Relaxed structures: InF3

The amount of Sn in InF3 was varied, by putting it in place of one In atom in cells of 32 and 16 atoms. In each cell the atoms and the lattice relaxed.

InF3 (R-3c), relaxed in r2SCAN+D3(BJ)-ATM (our DFT code):
{"group": "R-3c", "cell": {"a": 5.214, "c": 14.663}, "sites": [["F", "18e", 0, 0.3577, 0.75], ["In", "6b", 0, 0, 0]]}

InF3 (R-3c), relaxed in LDA (SIESTA):
{"group": "R-3c", "cell": {"a": 4.94, "c": 14.658}, "sites": [["F", "18e", 0, 0.3221, 0.25], ["In", "6b", 0, 0, 0]]}

Sn substituting for In in InF3 (R-3c), 12.5% Sn, spin-polarized, relaxed in r2SCAN (our DFT code):
{"group": "R-3", "cell": {"a": 10.657, "c": 14.652}, "sites": [["F", "18f", 0.0009, 0.1856, 0.2491], ["F", "18f", 0.0021, 0.3162, 0.7485], ["F", "18f", 0.0153, 0.1646, 0.9169], ["F", "18f", 0.0192, 0.8522, 0.4169], ["In", "3b", 0, 0, 0.5], ["In", "9d", 0, 0.5, 0.5], ["In", "9e", 0, 0.5, 0], ["Sn", "3a", 0, 0, 0]]}

Sn substituting for In in InF3 (R-3c), 12.5% Sn, spin-polarized, relaxed in PBEsol (our DFT code):
{"group": "R-3", "cell": {"a": 10.919, "c": 14.518}, "sites": [["F", "18f", 0.0009, 0.1925, 0.2489], ["F", "18f", 0.0021, 0.3092, 0.7486], ["F", "18f", 0.0223, 0.164, 0.9174], ["F", "18f", 0.0261, 0.8591, 0.4169], ["In", "3b", 0, 0, 0.5], ["In", "9d", 0, 0.5, 0.5], ["In", "9e", 0, 0.5, 0], ["Sn", "3a", 0, 0, 0]]}

Sn substituting for In in InF3 (R-3c), 12.5% Sn, spin-polarized, relaxed in r2SCAN+D3(BJ)-ATM (our DFT code):
{"group": "R-3", "cell": {"a": 10.47, "c": 14.726}, "sites": [["F", "18f", 0.0009, 0.1802, 0.2492], ["F", "18f", 0.0021, 0.3215, 0.7485], ["F", "18f", 0.0101, 0.1646, 0.9169], ["F", "18f", 0.0138, 0.8467, 0.4169], ["In", "3b", 0, 0, 0.5], ["In", "9d", 0, 0.5, 0.5], ["In", "9e", 0, 0.5, 0], ["Sn", "3a", 0, 0, 0]]}

Sn substituting for In in InF3 (R-3c), 12.5% Sn, spin-polarized, relaxed in LDA (SIESTA) (doubtful: it relaxed to a cell whose proportions differ from the given one's by over 8%):
{"group": "R-3", "cell": {"a": 9.894, "c": 14.742}, "sites": [["F", "18f", 0.0008, 0.1617, 0.2493], ["F", "18f", 0.0027, 0.3402, 0.7484], ["F", "18f", 0.0052, 0.1724, 0.5829], ["F", "18f", 0.0089, 0.835, 0.0836], ["In", "3b", 0, 0, 0.5], ["In", "9d", 0, 0.5, 0.5], ["In", "9e", 0, 0.5, 0], ["Sn", "3a", 0, 0, 0]]}

Sn substituting for In in InF3 (R-3c), 25% Sn, relaxed in r2SCAN (our DFT code) (doubtful):
{"group": "R-3", "cell": {"a": 5.402, "c": 29.343}, "sites": [["F", "18f", 0.0008, 0.3803, 0.3751], ["F", "18f", 0.002, 0.6264, 0.1253], ["In", "3b", 0, 0, 0.5], ["In", "6c", 0, 0, 0.2485], ["Sn", "3a", 0, 0, 0]]}

Sn substituting for In in InF3 (R-3c), 25% Sn, relaxed in PBEsol (our DFT code):
{"group": "R-3", "cell": {"a": 5.587, "c": 29.033}, "sites": [["F", "18f", 0.0009, 0.5956, 0.3749], ["F", "18f", 0.0025, 0.3971, 0.1253], ["In", "3b", 0, 0, 0.5], ["In", "6c", 0, 0, 0.2482], ["Sn", "3a", 0, 0, 0]]}

Sn substituting for In in InF3 (R-3c), 25% Sn, relaxed in r2SCAN+D3(BJ)-ATM (our DFT code):
{"group": "R-3", "cell": {"a": 5.28, "c": 29.545}, "sites": [["F", "18f", 0.001, 0.3654, 0.3751], ["F", "18f", 0.002, 0.6402, 0.1253], ["In", "3b", 0, 0, 0.5], ["In", "6c", 0, 0, 0.2485], ["Sn", "3a", 0, 0, 0]]}

Sn substituting for In in InF3 (R-3c), 25% Sn, relaxed in LDA (SIESTA) (doubtful: it relaxed to a cell whose proportions differ from the given one's by over 8%):
{"group": "R-3", "cell": {"a": 4.962, "c": 29.659}, "sites": [["F", "18f", 0.0022, 0.322, 0.1254], ["F", "18f", 0.0041, 0.6803, 0.3755], ["In", "3b", 0, 0, 0.5], ["In", "6c", 0, 0, 0.2484], ["Sn", "3a", 0, 0, 0]]}
